Relaxed structures: Zr4P3O

In Zr4P3O, a fraction x of the Zr atoms was replaced by Hf. Every composition used one cell of 16 atoms with 8 of these sites, and the atoms and the lattice relaxed.

HfZr3P3O (Immm), unstable to distortion according to a learned potential, relaxed in PBEsol (VASP):
{"group": "Immm", "cell": {"a": 7.172, "b": 7.178, "c": 10.142}, "sites": [["Hf", "4i", 0, 0, 0.2634], ["O", "2c", 0, 0, 0.5], ["O", "2d", 0, 0.5, 0], ["P", "2a", 0, 0, 0], ["P", "2b", 0, 0.5, 0.5], ["P", "8k", 0.25, 0.25, 0.25], ["Zr", "4j", 0, 0.5, 0.2324], ["Zr", "8n", 0.2492, 0.2277, 0.5]]}

Hf2Zr2P3O (Cmmm), relaxed in r2SCAN (VASP):
{"group": "Cmmm", "cell": {"a": 7.193, "b": 10.213, "c": 3.609}, "sites": [["Hf", "4j", 0, 0.258, 0.5], ["O", "2c", 0, 0.5, 0.5], ["P", "2d", 0, 0, 0.5], ["P", "4e", 0.25, 0.25, 0], ["Zr", "4g", 0.2281, 0.5, 0]]}

Hf2Zr2P3O (Cmmm), relaxed in PBEsol (VASP):
{"group": "Cmmm", "cell": {"a": 7.16, "b": 10.11, "c": 3.575}, "sites": [["Hf", "4j", 0, 0.2642, 0.5], ["O", "2c", 0, 0.5, 0.5], ["P", "2d", 0, 0, 0.5], ["P", "4e", 0.25, 0.25, 0], ["Zr", "4g", 0.2262, 0.5, 0]]}

Hf3ZrP3O (Imma), unstable to distortion according to a learned potential, relaxed in PBEsol (VASP):
{"group": "Imma", "cell": {"a": 7.138, "b": 10.082, "c": 7.143}, "sites": [["Hf", "4e", 0, 0.25, 0.4837], ["Hf", "8g", 0.25, 0.017, 0.25], ["O", "4c", 0.25, 0.25, 0.25], ["P", "4a", 0, 0, 0], ["P", "4b", 0, 0, 0.5], ["P", "4d", 0.25, 0.25, 0.75], ["Zr", "4e", 0, 0.25, 0.0237]]}

Hf4P3O (Cmmm), relaxed in r2SCAN (VASP):
{"group": "Cmmm", "cell": {"a": 7.182, "b": 10.112, "c": 3.585}, "sites": [["Hf", "4g", 0.239, 0.5, 0], ["Hf", "4j", 0, 0.2682, 0.5], ["O", "2c", 0, 0.5, 0.5], ["P", "2d", 0, 0, 0.5], ["P", "4e", 0.25, 0.25, 0]]}

Hf4P3O (Cmmm), relaxed in PBEsol (VASP):
{"group": "Cmmm", "cell": {"a": 7.133, "b": 10.063, "c": 3.558}, "sites": [["Hf", "4g", 0.2331, 0.5, 0], ["Hf", "4j", 0, 0.2693, 0.5], ["O", "2c", 0, 0.5, 0.5], ["P", "2d", 0, 0, 0.5], ["P", "4e", 0.25, 0.25, 0]]}
